Relaxed structures from a DFT study of Ta on La's site in La2O3 (P-3m1)

They can include metastable forms and reference structures, such as a clean host or a free molecule. Learned potentials proposed many of the starting structures, and made any amorphous part.

A periodic cell (La47O72Ta), relaxed in r2SCAN:
120
Lattice="-11.8058 -6.8161 0 0 -13.6322 0 -7.8705 0 12.2532" pbc="T T T"
O -9.839 -10.213 0.005
O -7.916 -6.813 0.023
O -0.019 -6.838 0.021
O -10.088 -17.166 0.299
La -9.788 -14.703 1.521
La -5.851 -14.728 1.501
La -11.811 -11.362 1.492
La -7.853 -11.326 1.492
La -3.9 -11.309 1.5
La -9.88 -7.988 1.474
La -5.925 -7.942 1.502
La -2.03 -7.938 1.464
La -7.809 -4.517 1.524
La -3.921 -4.53 1.484
La -1.922 -1.088 1.499
Ta -11.142 -17.773 1.843
O -11.844 -15.969 2.083
O -7.812 -15.86 2.119
O -5.888 -12.466 2.149
O -9.938 -5.656 2.084
O -3.905 -2.259 2.149
O -2.122 -12.558 2.165
O -9.826 -12.462 2.155
O -11.808 -9.113 2.2
O -7.89 -9.071 2.169
O -3.964 -9.043 2.199
O -5.89 -5.67 2.156
O -1.974 -5.666 2.154
O -11.78 -18.136 3.719
O -13.743 -14.762 3.924
O -9.84 -14.702 3.92
O -7.851 -11.335 3.948
O -9.847 -7.901 3.942
O -7.839 -4.571 3.927
O -3.934 -4.533 3.938
O -5.904 -14.764 3.958
O -11.801 -11.358 3.951
O -3.949 -11.307 3.979
O -13.757 -7.943 3.986
O -5.922 -7.942 3.962
La -13.776 -19.279 4.516
La -11.785 -15.865 4.633
La -7.9 -15.913 4.569
La -13.769 -12.483 4.595
La -9.818 -12.456 4.617
La -5.895 -12.486 4.599
La -11.803 -9.08 4.616
La -7.889 -9.064 4.609
La -3.926 -9.05 4.616
La -9.832 -5.65 4.64
La -5.881 -5.68 4.618
La -3.922 -2.268 4.596
O -9.894 -17.049 6.017
O -13.685 -17.018 6.064
O -11.8 -13.649 6.107
O -7.888 -13.618 6.107
O -3.95 -13.596 6.118
O -13.783 -10.234 6.09
O -9.83 -10.206 6.093
O -7.899 -6.794 6.123
O -3.921 -6.823 6.101
O -11.8 -6.681 6.073
O -5.921 -3.44 6.113
O -5.912 -10.205 6.178
La -15.805 -18.187 7.645
La -13.762 -14.756 7.612
La -9.841 -14.725 7.631
La -15.741 -11.373 7.612
La -11.808 -11.336 7.625
La -7.888 -11.346 7.647
La -13.822 -7.913 7.598
La -9.841 -7.916 7.614
La -7.85 -4.561 7.628
La -11.845 -4.526 7.631
La -5.925 -1.142 7.588
La -5.922 -7.997 7.661
O -15.746 -9.101 8.233
O -11.836 -9.044 8.214
O -7.897 -2.286 8.237
O -15.724 -15.906 8.295
O -11.802 -15.883 8.279
O -13.77 -12.494 8.27
O -9.848 -12.468 8.294
O -5.936 -12.51 8.301
O -7.903 -9.075 8.309
O -5.894 -5.732 8.293
O -13.833 -5.638 8.3
O -9.854 -5.633 8.259
O -9.861 -14.732 10.045
O -11.819 -11.354 10.042
O -17.695 -7.979 10.006
O -13.839 -7.902 10.037
O -9.861 -7.892 10.014
O -13.779 -14.755 10.06
O -15.757 -11.375 10.057
O -7.89 -11.354 10.091
O -7.853 -4.598 10.054
O -11.849 -4.53 10.075
O -15.84 -18.15 10.162
O -17.731 -14.849 10.159
La -15.685 -15.869 10.721
La -11.786 -15.878 10.728
La -17.714 -12.53 10.736
La -13.758 -12.473 10.726
La -15.751 -9.101 10.699
La -11.836 -9.058 10.699
La -13.821 -5.657 10.736
La -9.865 -5.642 10.714
La -7.887 -2.28 10.705
La -17.795 -19.399 10.772
La -9.84 -12.474 10.791
La -7.998 -9.095 10.778
O -10.102 -9.995 12.086
O -7.831 -0.316 12.091
O -13.796 -17.031 12.249
O -15.751 -13.628 12.245
O -11.825 -13.626 12.179
O -13.828 -10.183 12.219
O -11.813 -6.8 12.246
O -9.85 -3.438 12.189

A periodic cell (La47O72Ta, charge -4), relaxed in r2SCAN:
120
Lattice="-11.8058 -6.8161 0 0 -13.6322 0 -7.8705 0 12.2532" pbc="T T T"
O -5.913 -17.015 0.015
O -11.818 -13.654 0.036
O -3.918 -13.641 0.025
O -7.877 -6.793 0.03
O -3.947 -6.838 0.015
O -1.938 -3.411 0.014
La -9.818 -14.842 1.505
La -5.851 -14.745 1.513
La -11.807 -11.411 1.509
La -7.87 -11.36 1.504
La -3.877 -11.305 1.511
La -2.001 -8.032 1.51
La -9.911 -7.927 1.51
La -5.945 -7.922 1.512
La -7.916 -4.472 1.511
La -3.932 -4.545 1.492
La -1.876 -1.128 1.514
O -1.708 -12.351 1.731
O -10.089 -5.524 1.75
O -11.807 -16.202 1.762
Ta -11.805 -18.18 1.949
O -9.821 -12.513 2.147
O -5.895 -12.472 2.146
O -7.891 -9.095 2.147
O -5.905 -5.654 2.147
O -1.982 -5.697 2.149
O -3.907 -2.283 2.147
O -7.801 -15.853 2.177
O -11.792 -9.174 2.182
O -4.012 -9.055 2.18
O -13.717 -14.745 3.915
O -9.893 -14.744 3.911
O -3.929 -11.417 3.916
O -13.817 -7.923 3.919
O -9.789 -7.919 3.916
O -7.874 -4.6 3.917
O -3.931 -4.545 3.946
O -5.875 -14.752 3.955
O -11.802 -11.391 3.953
O -7.87 -11.359 3.951
O -5.928 -7.935 3.956
La -13.656 -19.246 4.544
La -11.804 -16.042 4.539
La -9.955 -5.613 4.542
La -7.905 -15.924 4.605
La -13.764 -12.509 4.603
La -9.842 -12.511 4.607
La -5.886 -12.494 4.606
La -7.877 -9.075 4.606
La -3.897 -9.107 4.607
La -11.803 -9.048 4.608
La -5.914 -5.677 4.602
La -3.926 -2.261 4.601
O -11.807 -18.179 5.393
O -15.703 -13.624 6.107
O -7.889 -13.63 6.126
O -13.794 -10.2 6.106
O -9.824 -10.21 6.128
O -5.894 -10.242 6.127
O -5.912 -3.44 6.104
O -14.108 -16.841 6.221
O -11.784 -13.541 6.191
O -11.806 -7.205 6.221
O -7.803 -6.875 6.19
O -9.498 -3.215 6.221
O -4.019 -0.028 6.187
La -15.756 -18.147 7.642
La -13.795 -14.779 7.619
La -9.804 -14.767 7.644
La -15.737 -11.36 7.624
La -13.749 -7.964 7.616
La -9.852 -7.979 7.642
La -7.868 -4.519 7.616
La -11.777 -11.405 7.667
La -7.868 -11.36 7.694
La -5.953 -7.95 7.665
La -11.803 -4.54 7.677
La -5.873 -1.092 7.663
O -11.798 -15.91 8.28
O -13.788 -12.477 8.3
O -15.744 -9.113 8.296
O -13.766 -5.669 8.277
O -9.848 -5.678 8.278
O -5.875 -5.672 8.295
O -15.793 -15.864 8.357
O -9.798 -12.481 8.357
O -5.933 -12.472 8.354
O -11.813 -9.153 8.357
O -7.874 -9.13 8.355
O -7.807 -2.246 8.356
O -15.738 -18.203 10.087
O -9.859 -14.753 10.091
O -17.777 -14.734 10.1
O -13.721 -14.745 10.078
O -15.738 -11.359 10.084
O -11.794 -11.436 10.107
O -17.643 -7.907 10.1
O -13.818 -7.916 10.077
O -9.813 -7.934 10.086
O -7.873 -4.602 10.078
O -7.869 -11.361 10.194
O -11.804 -4.543 10.195
La -15.743 -15.883 10.746
La -17.703 -12.5 10.744
La -13.765 -12.492 10.747
La -15.743 -9.087 10.745
La -11.82 -9.1 10.746
La -7.847 -2.279 10.745
La -11.787 -15.885 10.757
La -13.794 -5.671 10.755
La -9.831 -5.702 10.754
La -17.72 -19.291 10.883
La -9.81 -12.495 10.889
La -7.88 -9.112 10.882
O -17.393 -16.842 12.151
O -15.733 -13.618 12.233
O -17.697 -10.239 12.232
O -13.787 -10.223 12.233
O -10.158 -10.039 12.153
O -7.851 -0.374 12.156

A periodic cell (La47O72Ta, charge -3, atomic moments summing to 0.5 μB), relaxed in r2SCAN:
120
Lattice="-11.8058 -6.8161 0 0 -13.6322 0 -7.8705 0 12.2532" pbc="T T T"
O -5.933 -17.027 0.018
O -5.91 -10.217 0.002
O -3.942 -6.834 0.018
O -1.933 -3.401 0.05
O -11.828 -13.71 0.069
O -7.937 -6.75 0.085
La -9.826 -14.822 1.477
La -5.879 -14.756 1.507
O -1.748 -12.385 1.519
La -11.816 -11.406 1.51
La -7.884 -11.357 1.506
La -3.914 -11.29 1.508
La -1.993 -8.036 1.51
La -9.903 -7.909 1.505
La -5.949 -7.921 1.515
La -3.937 -4.551 1.497
La -7.915 -4.492 1.488
La -1.891 -1.172 1.502
Ta -11.909 -18.217 1.948
O -11.749 -16.25 1.929
O -10.134 -5.453 1.954
O -9.834 -12.523 2.147
O -5.907 -12.475 2.141
O -3.921 -2.284 2.147
O -7.848 -15.88 2.178
O -11.788 -9.165 2.188
O -7.897 -9.09 2.154
O -4.021 -9.049 2.187
O -5.92 -5.651 2.155
O -1.986 -5.697 2.154
O -9.905 -14.791 3.891
O -5.884 -14.755 3.946
O -13.732 -14.749 3.916
O -11.806 -11.398 3.948
O -7.89 -11.367 3.949
O -3.935 -11.435 3.901
O -13.824 -7.902 3.897
O -9.807 -7.909 3.919
O -7.928 -4.584 3.906
O -3.946 -4.542 3.948
O -5.943 -7.923 3.958
La -13.669 -19.237 4.604
La -11.842 -15.996 4.588
La -7.896 -15.912 4.618
La -13.773 -12.508 4.605
La -9.856 -12.533 4.602
La -5.897 -12.495 4.601
La -11.815 -9.064 4.611
La -7.886 -9.085 4.607
La -3.918 -9.109 4.606
La -9.947 -5.65 4.589
La -5.935 -5.663 4.601
La -3.928 -2.254 4.597
O -11.802 -18.162 5.392
O -15.721 -13.619 6.109
O -11.81 -13.606 6.138
O -7.903 -13.646 6.114
O -13.784 -10.193 6.089
O -9.844 -10.22 6.124
O -5.903 -10.24 6.095
O -5.929 -3.431 6.099
O -14.106 -16.839 6.201
O -11.796 -7.197 6.206
O -7.852 -6.848 6.167
O -9.497 -3.213 6.24
O -4.008 -0.025 6.181
La -15.758 -18.15 7.632
La -13.804 -14.779 7.621
La -15.734 -11.367 7.619
La -13.748 -7.961 7.624
La -9.859 -7.973 7.642
La -7.871 -4.509 7.633
La -9.797 -14.773 7.663
La -11.775 -11.398 7.673
La -7.889 -11.367 7.672
La -5.958 -7.943 7.651
La -11.789 -4.526 7.687
La -5.866 -1.099 7.66
O -15.811 -15.869 8.338
O -11.797 -15.898 8.293
O -13.776 -12.476 8.295
O -9.817 -12.491 8.332
O -5.942 -12.47 8.332
O -15.732 -9.121 8.288
O -7.878 -9.131 8.333
O -13.753 -5.663 8.264
O -9.847 -5.671 8.286
O -5.878 -5.668 8.291
O -11.821 -9.155 8.362
O -7.805 -2.243 8.373
O -15.729 -18.206 10.062
O -13.744 -14.752 10.063
O -17.784 -14.731 10.085
O -9.844 -14.743 10.133
O -15.734 -11.365 10.086
O -11.78 -11.426 10.136
O -17.624 -7.914 10.078
O -13.824 -7.904 10.097
O -9.822 -7.925 10.064
O -7.873 -4.604 10.106
O -7.893 -11.373 10.166
O -11.8 -4.534 10.204
La -15.761 -15.89 10.732
La -17.695 -12.502 10.737
La -13.755 -12.507 10.749
La -15.742 -9.1 10.737
La -13.787 -5.654 10.745
La -17.725 -19.284 10.835
La -11.8 -15.863 10.764
La -11.816 -9.087 10.755
La -7.892 -9.119 10.839
La -9.837 -5.704 10.759
La -7.827 -2.275 10.757
La -9.81 -12.494 10.917
O -17.411 -16.875 12.118
O -11.865 -13.682 12.246
O -15.756 -13.632 12.244
O -17.689 -10.23 12.234
O -10.102 -9.962 12.172
O -19.559 -7.174 12.168

A periodic cell (La47O72Ta, charge -1, atomic moments summing to 0.7 μB), relaxed in r2SCAN:
120
Lattice="-11.8058 -6.8161 0 0 -13.6322 0 -7.8705 0 12.2532" pbc="T T T"
O -9.838 -10.22 -0.001
O -9.877 -17.053 0.121
La -2.03 -7.949 1.447
La -9.736 -14.745 1.515
La -5.818 -14.715 1.499
La -11.797 -11.38 1.492
La -7.852 -11.333 1.483
La -3.899 -11.294 1.489
La -9.877 -7.995 1.454
La -5.934 -7.935 1.492
La -7.811 -4.461 1.517
La -3.918 -4.536 1.48
La -1.903 -1.113 1.493
Ta -11.079 -17.745 1.787
O -11.817 -15.953 2.011
O -9.902 -5.653 2.007
O -5.884 -12.458 2.149
O -1.971 -5.676 2.149
O -7.741 -15.827 2.17
O -2.176 -12.601 2.151
O -9.815 -12.471 2.158
O -11.791 -9.129 2.211
O -7.892 -9.078 2.162
O -3.969 -9.033 2.206
O -5.881 -5.668 2.157
O -3.894 -2.272 2.154
O -11.807 -18.164 3.665
O -13.725 -14.781 3.903
O -9.824 -14.703 3.946
O -7.85 -11.335 3.939
O -9.844 -7.888 3.916
O -3.919 -4.543 3.938
O -5.87 -14.749 3.978
O -11.799 -11.368 3.96
O -3.943 -11.302 3.981
O -13.743 -7.958 3.999
O -5.922 -7.944 3.961
O -7.822 -4.568 3.952
La -13.765 -19.281 4.492
La -11.769 -15.905 4.592
La -7.876 -15.905 4.576
La -13.76 -12.505 4.59
La -9.812 -12.461 4.609
La -5.892 -12.474 4.601
La -11.785 -9.085 4.615
La -7.89 -9.065 4.598
La -3.921 -9.049 4.61
La -5.872 -5.681 4.608
La -9.847 -5.629 4.596
La -3.913 -2.279 4.599
O -9.92 -17.077 6.017
O -13.657 -17.025 6.047
O -11.804 -13.654 6.113
O -15.705 -13.65 6.082
O -7.874 -13.605 6.11
O -3.952 -13.599 6.139
O -13.783 -10.247 6.102
O -9.821 -10.192 6.081
O -7.896 -6.817 6.132
O -11.774 -6.674 6.058
O -5.898 -3.44 6.107
O -5.92 -10.211 6.156
La -15.793 -18.204 7.639
La -13.767 -14.775 7.608
La -9.858 -14.728 7.62
La -15.739 -11.368 7.609
La -11.818 -11.351 7.619
La -7.882 -11.354 7.643
La -13.808 -7.916 7.585
La -9.821 -7.922 7.621
La -7.849 -4.569 7.606
La -11.828 -4.539 7.614
La -5.918 -1.127 7.599
La -5.927 -8 7.652
O -15.742 -9.094 8.23
O -11.822 -9.054 8.196
O -7.898 -2.285 8.205
O -15.738 -15.924 8.272
O -11.806 -15.895 8.28
O -13.776 -12.508 8.265
O -9.853 -12.475 8.281
O -5.933 -12.497 8.307
O -7.891 -9.093 8.314
O -13.811 -5.65 8.283
O -5.89 -5.725 8.266
O -9.839 -5.647 8.267
O -13.797 -14.778 10.044
O -9.868 -14.736 10.029
O -15.754 -11.367 10.049
O -11.822 -11.37 10.033
O -17.7 -7.958 10.017
O -13.823 -7.913 10.011
O -9.837 -7.916 10.028
O -7.847 -4.591 10.026
O -15.805 -18.184 10.121
O -17.734 -14.814 10.119
O -7.911 -11.374 10.074
O -11.833 -4.544 10.07
La -15.735 -15.908 10.729
La -11.803 -15.889 10.718
La -17.715 -12.526 10.726
La -13.769 -12.502 10.715
La -15.746 -9.083 10.696
La -11.829 -9.07 10.683
La -13.81 -5.672 10.728
La -9.841 -5.661 10.712
La -7.889 -2.28 10.684
La -17.792 -19.346 10.813
La -9.846 -12.487 10.809
La -7.945 -9.128 10.818
O -11.846 -13.651 12.149
O -10.158 -10.006 12.115
O -7.874 -0.365 12.11
O -13.785 -17.028 12.24
O -15.735 -13.632 12.236
O -13.824 -10.181 12.216
O -15.748 -6.843 12.242
O -11.817 -6.811 12.243
O -7.889 -6.797 12.241
O -9.835 -3.447 12.195

A periodic cell (La47O72Ta, charge +1, atomic moments summing to 0.7 μB), relaxed in r2SCAN:
120
Lattice="-11.8058 -6.8161 0 0 -13.6322 0 -7.8705 0 12.2532" pbc="T T T"
O -5.906 -17.014 0
O -7.86 -13.631 0.007
O -9.836 -10.224 0.03
O -3.944 -6.809 0.019
O -11.834 -13.72 0.099
O -3.801 -13.546 0.058
O -7.978 -6.795 0.1
O -10.323 -17.312 0.384
La -9.882 -14.763 1.522
La -5.881 -14.753 1.511
La -11.809 -11.366 1.518
La -7.837 -11.377 1.518
La -3.824 -11.311 1.48
La -9.865 -8.004 1.507
La -5.924 -7.957 1.515
La -2.03 -7.935 1.497
La -7.901 -4.58 1.521
La -3.943 -4.508 1.505
La -1.88 -1.041 1.485
Ta -11.516 -17.997 1.84
O -1.499 -12.211 1.998
O -7.896 -15.915 2.088
O -5.838 -12.479 2.148
O -5.931 -5.662 2.147
O -3.885 -2.225 2.139
O -11.917 -16.103 2.169
O -9.826 -12.518 2.162
O -11.824 -9.111 2.209
O -7.877 -9.11 2.181
O -3.969 -9.073 2.204
O -10.083 -5.665 2.173
O -1.986 -5.652 2.167
O -11.767 -18.136 3.943
O -9.882 -14.774 3.903
O -5.919 -14.782 3.934
O -3.852 -11.379 3.895
O -13.761 -7.842 3.896
O -7.913 -4.579 3.902
O -3.954 -4.518 3.939
O -13.764 -14.751 3.95
O -11.795 -11.367 3.965
O -7.838 -11.376 3.966
O -9.837 -7.933 3.972
O -5.918 -7.944 3.961
La -13.716 -19.258 4.637
La -7.899 -15.92 4.595
La -13.785 -12.475 4.605
La -9.823 -12.493 4.617
La -5.852 -12.498 4.589
La -11.825 -9.084 4.622
La -7.879 -9.09 4.617
La -3.934 -9.077 4.621
La -5.908 -5.675 4.612
La -3.9 -2.245 4.582
La -11.824 -15.872 4.692
La -9.845 -5.682 4.7
O -13.792 -10.168 6.045
O -13.742 -17.032 6.103
O -9.846 -17.033 6.091
O -11.805 -13.656 6.124
O -7.888 -13.674 6.103
O -3.935 -13.608 6.122
O -9.835 -10.223 6.11
O -5.836 -10.226 6.144
O -7.88 -6.795 6.14
O -3.936 -6.82 6.116
O -11.834 -6.731 6.107
O -5.945 -3.454 6.114
La -9.825 -14.759 7.648
La -13.751 -14.736 7.642
La -15.758 -11.372 7.624
La -7.877 -11.366 7.637
La -11.786 -11.347 7.628
La -13.813 -7.918 7.646
La -9.838 -7.943 7.642
La -5.918 -1.154 7.614
La -15.797 -18.171 7.695
La -5.907 -7.985 7.682
La -7.856 -4.568 7.659
La -11.834 -4.53 7.674
O -11.837 -9.06 8.248
O -15.703 -15.884 8.345
O -11.806 -15.898 8.303
O -13.775 -12.467 8.272
O -9.835 -12.486 8.284
O -5.925 -12.517 8.309
O -15.743 -9.111 8.268
O -7.88 -9.091 8.298
O -9.86 -5.655 8.283
O -5.886 -5.738 8.335
O -13.828 -5.633 8.345
O -7.876 -2.302 8.286
O -11.799 -11.361 10.044
O -17.687 -7.981 10.036
O -9.847 -7.914 10.037
O -13.725 -14.721 10.113
O -9.846 -14.743 10.066
O -15.749 -11.371 10.088
O -7.893 -11.365 10.065
O -13.848 -7.899 10.096
O -7.857 -4.626 10.105
O -11.828 -4.534 10.112
O -15.845 -18.137 10.225
O -17.722 -14.863 10.217
La -13.751 -12.434 10.74
La -15.763 -9.104 10.73
La -11.835 -9.065 10.723
La -9.859 -5.675 10.743
La -7.871 -2.299 10.736
La -17.812 -19.396 10.796
La -11.754 -15.894 10.758
La -15.639 -15.841 10.75
La -17.694 -12.536 10.768
La -9.83 -12.478 10.783
La -7.982 -9.127 10.795
La -13.813 -5.646 10.777
O -10.078 -10.005 12.126
O -7.817 -0.298 12.128
O -13.754 -10.227 12.235
O -9.828 -3.389 12.226

A periodic cell (La23O36Ta, charge +2), relaxed in r2SCAN:
60
Lattice="7.8705 0 -6.1266 -3.9353 6.8161 -6.1266 3.9353 6.8161 6.1266" pbc="T T T"
O 3.881 9.104 -8.393
O 5.861 5.724 -8.285
O 1.897 5.745 -8.216
La 3.818 4.622 -7.608
La 5.821 7.94 -7.469
La 1.9 8.002 -7.505
O 7.637 13.283 -6.21
O 1.96 3.424 -6.117
O -0.109 6.926 -6.079
O 3.944 6.931 -6.121
O 1.921 10.182 -6.144
O 5.788 10.184 -6.133
O 7.79 6.757 -6.049
O 6.567 2.995 -5.828
La 3.893 2.235 -4.62
La -2.093 5.664 -4.632
La 1.921 5.688 -4.619
La -0.102 9.121 -4.645
La 5.872 12.51 -4.582
La 5.963 5.755 -4.531
O -2.555 8.241 -4.47
La 3.893 9.102 -4.516
La 7.904 9.107 -4.503
Ta 7.626 2.384 -4.275
O 4.006 4.543 -4.106
O -0.075 4.582 -4.013
O 1.895 7.987 -3.972
O 6.102 1.246 -3.886
O 7.874 4.274 -3.922
O 5.905 7.987 -3.866
O 3.894 11.361 -3.899
O 7.798 11.359 -3.838
O 9.746 5.633 -2.254
O 1.95 5.71 -2.255
O 3.929 2.244 -2.243
O 0.013 2.279 -2.239
O 5.984 5.722 -2.166
O -0.173 8.951 -2.248
O 3.866 9.091 -2.066
O 1.924 12.544 -2.14
O 7.944 9.135 -1.99
La 1.943 1.186 -1.472
La 0.046 4.514 -1.528
La 3.932 4.56 -1.54
La 1.881 7.941 -1.547
La 9.922 7.86 -1.476
La -0.067 11.326 -1.513
La 3.855 11.392 -1.477
La 7.885 4.561 -1.399
La 5.892 7.998 -1.446
O 2.148 3.641 -0.177
O 3.91 6.756 0.022
O 7.968 6.8 0.107
O 1.8 10.299 0.067
La 1.992 5.66 1.468
La 3.905 9.097 1.494
La 5.856 5.688 1.557
O 5.901 7.974 2.132
O 3.928 4.516 2.188
O 1.959 7.937 2.16

A periodic cell (La23O36Ta, charge +2), relaxed in r2SCAN:
60
Lattice="7.8705 0 -6.1266 -3.9353 6.8161 -6.1266 3.9353 6.8161 6.1266" pbc="T T T"
O 4.077 9.03 -8.489
O 5.918 5.69 -8.399
O 1.901 5.832 -8.373
La 3.916 4.591 -7.691
La 2.057 8.047 -7.644
La 5.919 7.874 -7.528
O 5.705 3.55 -6.333
O 3.953 6.874 -6.218
O 2.149 10.157 -6.217
O 5.869 10.153 -6.233
O 2.062 3.503 -6.138
O 7.85 6.67 -6.072
O -0.058 6.847 -6.013
O 7.939 0.624 -5.808
La -1.934 5.662 -4.654
La 3.989 2.345 -4.626
La 1.981 5.633 -4.58
La 5.98 5.611 -4.62
La 0.034 8.963 -4.615
La 3.966 9.094 -4.569
La 7.88 9.101 -4.642
La 5.889 12.659 -4.605
Ta 8.132 2.142 -4.449
O 7.856 4.145 -4.056
O 7.815 11.434 -4.105
O 6.221 1.478 -4.045
O -0.001 4.527 -3.993
O 5.917 7.915 -3.984
O 3.954 11.412 -3.958
O 3.997 4.602 -3.902
O 2.011 7.909 -3.914
O -2.076 8.014 -3.886
O -0.024 2.258 -2.28
O 7.873 9.12 -2.266
O 6.058 5.673 -2.174
O 9.887 5.674 -2.174
O 0.03 8.98 -2.189
O 3.948 2.31 -2.101
O 1.993 5.566 -2.058
O 3.971 9.105 -2.112
O 1.886 12.515 -2.12
La 0.006 11.195 -1.582
La 1.93 1.188 -1.513
La 7.965 4.444 -1.499
La -0.083 4.484 -1.5
La 4.087 4.607 -1.525
La 2.025 7.878 -1.483
La 5.966 7.972 -1.538
La 9.822 8.04 -1.52
La 3.933 11.4 -1.528
O 3.989 6.744 -0.014
O 1.928 10.226 -0.027
O 8.005 6.946 0.07
O 1.519 3.009 0.3
La 1.95 5.639 1.524
La 5.909 5.723 1.529
La 3.944 9.072 1.468
O 3.935 4.447 2.073
O 1.959 7.896 2.091
O 5.948 7.978 2.126

A periodic cell (La23O36Ta, charge +2), relaxed in r2SCAN:
60
Lattice="7.8705 0 -6.1266 -3.9353 6.8161 -6.1266 3.9353 6.8161 6.1266" pbc="T T T"
O 3.93 9.087 -8.601
O 5.874 5.599 -8.25
O 1.86 5.785 -8.342
La 3.778 4.655 -7.704
La 5.788 7.921 -7.634
La 1.992 8.059 -7.633
O 3.858 6.95 -6.269
O 5.814 10.092 -6.265
O 2.014 3.504 -6.155
O -0.137 6.841 -6.041
O 7.822 0.617 -5.874
O 6.467 3.157 -5.864
La 3.949 2.282 -4.589
Ta 7.871 2.272 -4.603
La -1.982 5.695 -4.594
La 1.97 5.652 -4.605
La 6.075 5.659 -4.609
La -0.097 8.951 -4.609
La 3.937 9.087 -4.565
La 7.9 9.101 -4.608
La 5.833 12.648 -4.612
O 6.068 1.315 -3.969
O 7.948 4.308 -3.958
O -0.023 4.563 -4.003
O 4.054 4.595 -4.042
O -2.209 8.003 -3.963
O 5.939 7.951 -3.953
O 3.916 11.388 -3.951
O 7.773 11.434 -4.048
O 1.955 7.923 -3.945
O 0 2.277 -2.319
O 6.053 5.717 -2.211
O -0.041 8.936 -2.206
O 3.879 2.337 -2.123
O 2.028 5.572 -2.13
O 9.926 5.699 -2.114
O 3.941 9.089 -2.103
O 7.938 9.19 -2.133
O 1.85 12.503 -2.126
La 4.113 4.623 -1.576
La -0.014 11.166 -1.575
La 1.898 1.166 -1.49
La 0.013 4.474 -1.493
La 7.953 4.464 -1.503
La 1.982 7.875 -1.506
La 5.966 7.997 -1.508
La 9.901 7.999 -1.489
La 3.866 11.388 -1.508
O 6.052 3.396 -0.144
O 4.001 6.731 -0.03
O 1.872 10.21 -0.031
O 0.058 6.674 0.087
O 7.953 6.926 0.089
O 1.47 3.057 0.26
La 1.97 5.655 1.537
La 5.876 5.699 1.521
La 3.933 9.089 1.464
O 3.925 4.419 2.09
O 1.965 7.918 2.129
O 5.927 7.966 2.128

A periodic cell (La23O36Ta), relaxed in r2SCAN:
60
Lattice="7.8705 0 -6.1266 -3.9353 6.8161 -6.1266 3.9353 6.8161 6.1266" pbc="T T T"
O 5.979 5.689 -8.365
O 1.829 5.709 -8.321
O 3.926 9.153 -8.286
La 3.922 4.602 -7.714
La 5.803 7.901 -7.614
La 2 7.958 -7.626
O 5.592 3.568 -6.329
O 3.908 6.823 -6.249
O 1.956 3.432 -6.104
O 5.832 10.143 -6.148
O 2 10.18 -6.103
O 7.897 6.589 -6.008
O -0.049 6.903 -6.028
O 7.869 0.503 -5.717
La 3.866 2.339 -4.666
La 6.002 5.498 -4.622
La -1.994 5.748 -4.583
La 1.945 5.657 -4.611
La 7.852 9.003 -4.649
La 0.063 9.097 -4.633
La 3.948 9.078 -4.591
La 5.889 12.591 -4.547
Ta 7.872 1.817 -4.239
O 7.925 4.007 -4.093
O 7.838 11.321 -4.121
O 5.973 1.396 -4.017
O -0.044 4.526 -3.989
O 3.94 4.59 -3.953
O 5.886 7.849 -4.005
O -2.034 8.184 -3.985
O 2.006 7.934 -3.93
O 3.898 11.382 -3.94
O 7.829 9.073 -2.257
O 3.959 2.243 -2.225
O -0.028 2.265 -2.186
O 6.056 5.638 -2.209
O 1.933 5.658 -2.197
O 3.956 9.072 -2.156
O 9.854 5.674 -2.072
O -0.006 8.999 -2.111
O 1.885 12.547 -2.014
La 1.998 1.257 -1.451
La -0.007 4.503 -1.455
La 3.968 4.539 -1.519
La 1.996 7.892 -1.494
La 5.911 7.907 -1.547
La 9.791 8.034 -1.487
La -0.014 11.211 -1.467
La 3.881 11.343 -1.475
La 7.918 4.506 -1.415
O 2.31 3.522 -0.128
O 1.957 10.145 -0.062
O 3.995 6.743 -0.021
O 7.915 6.914 0.068
La 3.902 9.067 1.51
La 1.927 5.522 1.553
La 5.866 5.719 1.59
O 1.95 7.874 2.161
O 5.874 7.966 2.2
O 3.961 4.513 2.279

A periodic cell (La23O36Ta, charge -2, atomic moments summing to 1.1 μB), relaxed in r2SCAN:
60
Lattice="7.8705 0 -6.1266 -3.9353 6.8161 -6.1266 3.9353 6.8161 6.1266" pbc="T T T"
O 1.904 5.747 -8.399
O 5.961 5.75 -8.368
La 3.918 4.544 -7.675
La 2.034 7.972 -7.668
La 5.822 7.978 -7.678
O 3.931 9.052 -6.903
O 5.59 3.531 -6.303
O -0.032 6.779 -6.099
O 7.873 6.807 -6.106
O 6.186 10.409 -6.062
O 3.896 6.42 -6.045
La 5.817 5.605 -4.685
La -1.984 5.65 -4.656
La 7.864 9.067 -4.651
La -0.043 9.156 -4.686
La 5.968 12.472 -4.694
La 3.937 2.267 -4.649
La 1.943 5.655 -4.626
La 3.904 9.079 -4.609
O 7.857 4.213 -4.358
O -2.268 8.076 -4.278
O 6.188 1.298 -4.222
Ta 7.869 2.267 -4.217
O -0.037 4.493 -3.962
O 5.854 7.916 -4.031
O 1.945 7.956 -4.005
O 3.942 11.343 -4.033
O 3.885 4.494 -3.907
O 7.92 11.339 -3.938
O 5.999 5.67 -2.253
O 9.684 5.682 -2.279
O -0.054 8.995 -2.262
O 3.974 2.144 -2.241
O -0.014 2.264 -2.155
O 1.897 5.696 -2.178
O 7.836 9.008 -2.241
O 2.014 12.513 -2.211
O 3.923 9.084 -2.097
La 1.92 7.935 -1.554
La 5.902 7.917 -1.562
La 3.939 11.389 -1.56
La 1.943 1.144 -1.462
La 7.864 4.417 -1.547
La -0.028 4.506 -1.452
La 3.942 4.508 -1.528
La 9.838 7.943 -1.482
La -0.043 11.353 -1.547
O 2.245 3.497 -0.163
O -0.07 13.31 -0.198
O 3.955 6.785 -0.028
O 1.938 10.241 -0.021
O 5.91 10.23 -0.016
O 5.591 3.556 0.089
O 7.908 6.906 0.062
La 1.963 5.659 1.458
La 5.887 5.69 1.492
La 3.93 9.075 1.485
O 1.997 7.936 2.129
O 3.904 4.597 2.192
O 5.874 7.983 2.162
